Relaxed structures: K2PtH4

In K2PtH4, every K atom was replaced by Li, Rb or Cs. Each began in the structure of K2PtH4, and the atoms and the lattice relaxed within its symmetry.

K2PtH4 (I4/mmm), relaxed in HSE06 (VASP):
{"group": "I4/mmm", "cell": {"a": 5.81, "c": 7.725}, "sites": [["H", "8h", 0.2008, 0.2008, 0], ["K", "4d", 0, 0.5, 0.25], ["Pt", "2a", 0, 0, 0]]}

K2PtH4 (I4/mmm), relaxed in r2SCAN (VASP):
{"group": "I4/mmm", "cell": {"a": 5.738, "c": 7.712}, "sites": [["H", "8h", 0.2034, 0.2034, 0], ["K", "4d", 0, 0.5, 0.25], ["Pt", "2a", 0, 0, 0]]}

K2PtH4 (I4/mmm), relaxed in LDA (GPAW):
{"group": "I4/mmm", "cell": {"a": 5.55, "c": 7.533}, "sites": [["H", "8h", 0.2091, 0.2091, 0], ["K", "4d", 0, 0.5, 0.25], ["Pt", "2a", 0, 0, 0]]}

K2PtH4 (I4/mmm), relaxed in MS2 (VASP):
{"group": "I4/mmm", "cell": {"a": 5.755, "c": 7.704}, "sites": [["H", "8h", 0.2032, 0.2032, 0], ["K", "4d", 0, 0.5, 0.25], ["Pt", "2a", 0, 0, 0]]}

Li2PtH4 (I4/mmm), relaxed in HSE06 (VASP):
{"group": "I4/mmm", "cell": {"a": 4.783, "c": 5.748}, "sites": [["H", "8h", 0.2425, 0.2425, 0], ["Li", "4d", 0, 0.5, 0.25], ["Pt", "2a", 0, 0, 0]]}

Li2PtH4 (I4/mmm), relaxed in MS2 (VASP):
{"group": "I4/mmm", "cell": {"a": 4.749, "c": 5.709}, "sites": [["H", "8h", 0.245, 0.245, 0], ["Li", "4d", 0, 0.5, 0.25], ["Pt", "2a", 0, 0, 0]]}

Rb2PtH4 (I4/mmm), relaxed in HSE06 (VASP):
{"group": "I4/mmm", "cell": {"a": 6.053, "c": 8.149}, "sites": [["H", "8h", 0.1928, 0.1928, 0], ["Pt", "2a", 0, 0, 0], ["Rb", "4d", 0, 0.5, 0.25]]}

Rb2PtH4 (I4/mmm), relaxed in r2SCAN (VASP):
{"group": "I4/mmm", "cell": {"a": 5.976, "c": 8.169}, "sites": [["H", "8h", 0.1954, 0.1954, 0], ["Pt", "2a", 0, 0, 0], ["Rb", "4d", 0, 0.5, 0.25]]}

Rb2PtH4 (I4/mmm), relaxed in LDA (GPAW):
{"group": "I4/mmm", "cell": {"a": 5.77, "c": 7.971}, "sites": [["H", "8h", 0.2012, 0.2012, 0], ["Pt", "2a", 0, 0, 0], ["Rb", "4d", 0, 0.5, 0.25]]}

Rb2PtH4 (I4/mmm), relaxed in MS2 (VASP):
{"group": "I4/mmm", "cell": {"a": 5.991, "c": 8.145}, "sites": [["H", "8h", 0.1953, 0.1953, 0], ["Pt", "2a", 0, 0, 0], ["Rb", "4d", 0, 0.5, 0.25]]}

Cs2PtH4 (I4/mmm), relaxed in PBEsol (Quantum ESPRESSO):
{"group": "I4/mmm", "cell": {"a": 6.139, "c": 8.564}, "sites": [["Cs", "4d", 0, 0.5, 0.25], ["H", "8h", 0.1903, 0.1903, 0], ["Pt", "2a", 0, 0, 0]]}

Cs2PtH4 (I4/mmm), relaxed in r2SCAN (VASP):
{"group": "I4/mmm", "cell": {"a": 6.244, "c": 8.714}, "sites": [["Cs", "4d", 0, 0.5, 0.25], ["H", "8h", 0.187, 0.187, 0], ["Pt", "2a", 0, 0, 0]]}

Cs2PtH4 (I4/mmm), relaxed in LDA (GPAW):
{"group": "I4/mmm", "cell": {"a": 5.998, "c": 8.481}, "sites": [["Cs", "4d", 0, 0.5, 0.25], ["H", "8h", 0.1936, 0.1936, 0], ["Pt", "2a", 0, 0, 0]]}

Cs2PtH4 (I4/mmm), relaxed in MS2 (VASP):
{"group": "I4/mmm", "cell": {"a": 6.248, "c": 8.65}, "sites": [["Cs", "4d", 0, 0.5, 0.25], ["H", "8h", 0.1873, 0.1873, 0], ["Pt", "2a", 0, 0, 0]]}

Rb2PtH4 (I4/mmm), held on the lattice of K2PtH4, relaxed in HSE06 (VASP):
{"group": "I4/mmm", "cell": {"a": 5.81, "c": 7.725}, "sites": [["H", "8h", 0.2002, 0.2002, 0], ["Pt", "2a", 0, 0, 0], ["Rb", "4d", 0, 0.5, 0.25]]}

Rb2PtH4 (I4/mmm), held on the lattice of K2PtH4, relaxed in r2SCAN (VASP):
{"group": "I4/mmm", "cell": {"a": 5.738, "c": 7.713}, "sites": [["H", "8h", 0.2028, 0.2028, 0], ["Pt", "2a", 0, 0, 0], ["Rb", "4d", 0, 0.5, 0.25]]}

Rb2PtH4 (I4/mmm), held on the lattice of K2PtH4, relaxed in LDA (GPAW):
{"group": "I4/mmm", "cell": {"a": 5.551, "c": 7.532}, "sites": [["H", "8h", 0.2085, 0.2085, 0], ["Pt", "2a", 0, 0, 0], ["Rb", "4d", 0, 0.5, 0.25]]}

Rb2PtH4 (I4/mmm), held on the lattice of K2PtH4, relaxed in MS2 (VASP):
{"group": "I4/mmm", "cell": {"a": 5.756, "c": 7.704}, "sites": [["H", "8h", 0.2026, 0.2026, 0], ["Pt", "2a", 0, 0, 0], ["Rb", "4d", 0, 0.5, 0.25]]}
